Relaxed structures: LaRu2Si2

In LaRu2Si2, one Si atom in 10 was replaced by Ga, As or Sb. All runs used one cell of 25 atoms, in which the atoms and the lattice relaxed.

LaRu2Si2 (I4/mmm), relaxed in r2SCAN (VASP):
{"group": "I4/mmm", "cell": {"a": 4.23, "c": 9.978}, "sites": [["La", "2a", 0, 0, 0], ["Ru", "4d", 0, 0.5, 0.25], ["Si", "4e", 0, 0, 0.3588]]}

Ga substituting for Si in LaRu2Si2 (I4/mmm), 1 in 10, relaxed in r2SCAN (VASP):
{"group": "I4", "cell": {"a": 9.503, "c": 9.958}, "sites": [["Ga", "2a", 0, 0, 0.63], ["La", "2a", 0, 0, 0.9982], ["La", "8c", 0.1007, 0.6985, 0.5002], ["Ru", "4b", 0, 0.5, 0.2505], ["Ru", "8c", 0.0995, 0.1999, 0.2494], ["Ru", "8c", 0.1017, 0.2033, 0.7535], ["Si", "2a", 0, 0, 0.3559], ["Si", "8c", 0.1002, 0.6998, 0.1427], ["Si", "8c", 0.1003, 0.6999, 0.8579]]}

Ga substituting for Si in LaRu2Si2 (I4/mmm), 1 in 10, relaxed in PBEsol (VASP):
{"group": "I4", "cell": {"a": 9.426, "c": 9.829}, "sites": [["Ga", "2a", 0, 0, 0.6272], ["La", "2a", 0, 0, 0.9985], ["La", "8c", 0.1005, 0.6989, 0.5002], ["Ru", "4b", 0, 0.5, 0.2505], ["Ru", "8c", 0.0996, 0.2002, 0.2488], ["Ru", "8c", 0.1015, 0.203, 0.7541], ["Si", "2a", 0, 0, 0.3577], ["Si", "8c", 0.1005, 0.6994, 0.8622], ["Si", "8c", 0.1005, 0.6994, 0.1386]]}

As substituting for Si in LaRu2Si2 (I4/mmm), 1 in 10, relaxed in r2SCAN (VASP):
{"group": "I4", "cell": {"a": 9.454, "c": 10.028}, "sites": [["As", "2a", 0, 0, 0.6319], ["La", "2a", 0, 0, 0.0022], ["La", "8c", 0.1001, 0.6993, 0.4997], ["Ru", "4b", 0, 0.5, 0.2512], ["Ru", "8c", 0.1003, 0.2004, 0.7511], ["Ru", "8c", 0.1008, 0.2008, 0.25], ["Si", "2a", 0, 0, 0.3507], ["Si", "8c", 0.0998, 0.7, 0.861], ["Si", "8c", 0.0999, 0.6993, 0.1414]]}

As substituting for Si in LaRu2Si2 (I4/mmm), 1 in 10, relaxed in PBEsol (VASP):
{"group": "I4", "cell": {"a": 9.382, "c": 9.898}, "sites": [["As", "2a", 0, 0, 0.629], ["La", "2a", 0, 0, 0.0021], ["La", "8c", 0.1, 0.6991, 0.4998], ["Ru", "4b", 0, 0.5, 0.2512], ["Ru", "8c", 0.1002, 0.2003, 0.751], ["Ru", "8c", 0.1009, 0.201, 0.25], ["Si", "2a", 0, 0, 0.3539], ["Si", "8c", 0.0997, 0.7001, 0.8644], ["Si", "8c", 0.0999, 0.6993, 0.138]]}

Sb substituting for Si in LaRu2Si2 (I4/mmm), 1 in 10, relaxed in r2SCAN (VASP):
{"group": "I4", "cell": {"a": 9.512, "c": 10.101}, "sites": [["La", "2a", 0, 0, 0.001], ["La", "8c", 0.1019, 0.6931, 0.4984], ["Ru", "4b", 0, 0.5, 0.2517], ["Ru", "8c", 0.1004, 0.2009, 0.249], ["Ru", "8c", 0.1022, 0.2047, 0.7561], ["Sb", "2a", 0, 0, 0.6212], ["Si", "2a", 0, 0, 0.345], ["Si", "8c", 0.1002, 0.6991, 0.1432], ["Si", "8c", 0.1009, 0.6992, 0.8607]]}

Sb substituting for Si in LaRu2Si2 (I4/mmm), 1 in 10, relaxed in PBEsol (VASP):
{"group": "I4", "cell": {"a": 9.438, "c": 9.969}, "sites": [["La", "2a", 0, 0, 0.0009], ["La", "8c", 0.1013, 0.6938, 0.4986], ["Ru", "4b", 0, 0.5, 0.2516], ["Ru", "8c", 0.1007, 0.2015, 0.2483], ["Ru", "8c", 0.1022, 0.2047, 0.7568], ["Sb", "2a", 0, 0, 0.6201], ["Si", "2a", 0, 0, 0.3454], ["Si", "8c", 0.1003, 0.6988, 0.1392], ["Si", "8c", 0.101, 0.6989, 0.8647]]}
